Relaxed structures: LaAuAgGe2

Films of LaAuAgGe2 with (100) faces were cut to different thicknesses. Each has the bulk's composition, and bare surfaces. The in-plane lattice was held at the bulk's, and all atoms relaxed.

The (100) surface of LaAuAgGe2 (I-4m2), 4.4 Å film, relaxed in r2SCAN:
10
Lattice="4.3975 0 0 0 10.7863 0 0 0 15.175" pbc="T T F"
Ge 2.199 1.134 6.136
Ag 0 2.64 6.057
Ge 2.199 9.399 6.803
La 2.199 5.717 6.905
Au 0 8.076 6.978
Au 2.199 2.683 8.197
La 0 0.324 8.27
Ge 0 4.005 8.372
Ge 0 6.527 9.039
Ag 2.199 8.033 9.118

The (100) surface of LaAuAgGe2 (I-4m2), 4.4 Å film, relaxed in PBEsol:
10
Lattice="4.3501 0 0 0 10.6905 0 0 0 15.175" pbc="T T F"
Ge 2.175 1.188 6.155
Ag 0 2.664 6.159
Ge 2.175 9.304 6.706
La 2.175 5.595 6.938
Au 0 7.975 6.894
La 0 0.25 8.237
Au 2.175 2.63 8.281
Ge 0 3.959 8.469
Ge 0 6.533 9.02
Ag 2.175 8.009 9.016

The (100) surface of LaAuAgGe2 (I-4m2), 6.5 Å film, relaxed in r2SCAN:
15
Lattice="4.3975 0 0 0 10.7863 0 0 0 17.3501" pbc="T T F"
Ge 2.199 9.509 6.21
Ge 2.199 1.187 6.331
Ag 0 2.536 6.452
La 2.199 5.484 6.746
Au 0 8.216 6.652
La 0 0.071 8.675
Au 2.199 2.595 8.675
Ge 0 4.059 8.675
Ge 0 6.58 8.675
Ag 2.199 8.335 8.675
La 2.199 5.484 10.604
Au 0 8.216 10.698
Ag 0 2.536 10.898
Ge 2.199 1.187 11.019
Ge 2.199 9.509 11.14

The (100) surface of LaAuAgGe2 (I-4m2), 6.5 Å film, relaxed in PBEsol:
15
Lattice="4.3501 0 0 0 10.6905 0 0 0 17.3501" pbc="T T F"
Ge 2.175 9.412 6.226
Ge 2.175 1.201 6.345
Ag 0 2.545 6.488
Au 0 8.13 6.646
La 2.175 5.42 6.747
La 0 0.053 8.675
Au 2.175 2.561 8.675
Ge 0 4.032 8.675
Ge 0 6.547 8.675
Ag 2.175 8.225 8.675
La 2.175 5.42 10.603
Au 0 8.13 10.704
Ag 0 2.545 10.862
Ge 2.175 1.201 11.005
Ge 2.175 9.412 11.124

The (100) surface of LaAuAgGe2 (I-4m2), 8.7 Å film, relaxed in r2SCAN:
20
Lattice="4.3975 0 0 0 10.7863 0 0 0 19.5251" pbc="T T F"
Ge 2.199 1.015 6.235
Ag 0 2.313 6.43
Ge 2.199 9.367 6.448
Au 0 8.132 6.647
La 2.199 5.891 6.698
Au 2.199 2.703 8.355
Ge 0 4.238 8.351
La 0 10.73 8.713
Ge 0 6.698 8.845
Ag 2.199 8.238 8.971
Ag 0 2.845 10.554
Ge 2.199 1.305 10.68
La 2.199 5.337 10.812
Au 0 8.097 11.17
Ge 2.199 9.631 11.174
La 0 0.498 12.827
Au 2.199 2.739 12.878
Ge 0 3.973 13.077
Ag 2.199 7.706 13.095
Ge 0 6.408 13.291

The (100) surface of LaAuAgGe2 (I-4m2), 8.7 Å film, relaxed in PBEsol:
20
Lattice="4.3501 0 0 0 10.6905 0 0 0 19.5251" pbc="T T F"
Ge 2.175 1.041 6.249
Ag 0 2.331 6.472
Ge 2.175 9.28 6.457
La 2.175 5.79 6.725
Au 0 8.039 6.678
Au 2.175 2.681 8.393
Ge 0 4.191 8.388
La 0 10.638 8.721
Ge 0 6.646 8.867
Ag 2.175 8.161 8.943
Ag 0 2.815 10.582
Ge 2.175 1.301 10.658
La 2.175 5.292 10.804
Au 0 8.026 11.132
Ge 2.175 9.536 11.138
La 0 0.445 12.8
Au 2.175 2.694 12.847
Ge 0 3.935 13.068
Ag 2.175 7.676 13.053
Ge 0 6.386 13.276
